Cubic CaRhP from first principles

The starting structure is a calculated one from the Open Quantum Materials Database.

Structure relaxed by r2SCAN in our DFT code. Also run on that structure: the hybrid HSE06 (our DFT code). Relaxed separately: PBEsol (our DFT code) and the machine-learned potential SevenNet-0.

Computing times, on virtual CPUs of a shared AMD EPYC server
Method | k-points | One run
r2SCAN (our DFT code) | 6×6×6 | 91 s on 1 CPU
r2SCAN (VASP) | 6×6×6 | not given
PBEsol (our DFT code) | 6×6×6 | 43 s on 1 CPU
r2SCAN (our DFT code, second run) | 6×6×6 | 41 s on 1 CPU
HSE06 (our DFT code) | 6×6×6 | 72 s on 8 CPUs
SevenNet-0 | n/a | under 1 s on 1 CPU
PBEsol+DMFT (w2dynamics) | 6×6×6 | not given
One run is the wall time to compute the 12-atom cell from scratch, at fixed geometry with those k-points, plus any analysis of its bands, orbitals and charges, which differs between methods. DMFT's k-points and times are for primitive cells, which can have fewer atoms, and one run covers its bands and all the iterations of its loop.

The formation energy's elemental references include orthorhombic P. HSE06 tends to make a metal's bands too wide and its moments too large, so a GGA is often nearer to measurement. The density of states is a broadened average over interpolated bands, and can be 20% or more from the value at the Fermi level itself.

data_CaRhP
_symmetry_space_group_name_H-M 'P213'
_symmetry_Int_Tables_number 198
_cell_length_a 6.167
_cell_length_b 6.167
_cell_length_c 6.167
_cell_angle_alpha 90
_cell_angle_beta 90
_cell_angle_gamma 90
loop_
_atom_site_label
_atom_site_fract_x
_atom_site_fract_y
_atom_site_fract_z
P1 0.173 0.327 0.673
Ca1 0.1104 0.1104 0.1104
Rh1 0.4137 0.4137 0.4137

Property | Method and value
Formation energy (eV/atom) | r2SCAN gives −1.159, PBEsol gives −1.058, SevenNet-0 gives −1.070
Volume per atom (Å³) | r2SCAN gives 19.55, PBEsol gives 19.18, SevenNet-0 gives 20.00
Bulk modulus (GPa) | PBEsol gives 101, SevenNet-0 gives 90
Density of states within 0.4 eV of E_F (states/eV per atom) | r2SCAN gives 0.28, HSE06 gives 0.21, PBEsol gives 0.31
Shear modulus (GPa) | PBEsol gives 19, SevenNet-0 gives 9
Highest phonon at Γ (cm⁻¹) | PBEsol gives 415, SevenNet-0 gives 338

It has no band gap in r2SCAN. It has none in HSE06 either. Dynamical mean-field theory (PBEsol+DMFT in w2dynamics; U = 4.5 eV and J = 0.67 eV on Rh d; a static U of 2 eV on P p) describes the paramagnet at 600 K. Such results depend on U and J, and some true Mott insulators stay metals. The paramagnet is a Fermi liquid. It has a mass enhancement of 1.0 and no large unscreened d moment.

At 0 K, PBEsol finds no imaginary vibration at the zone centre.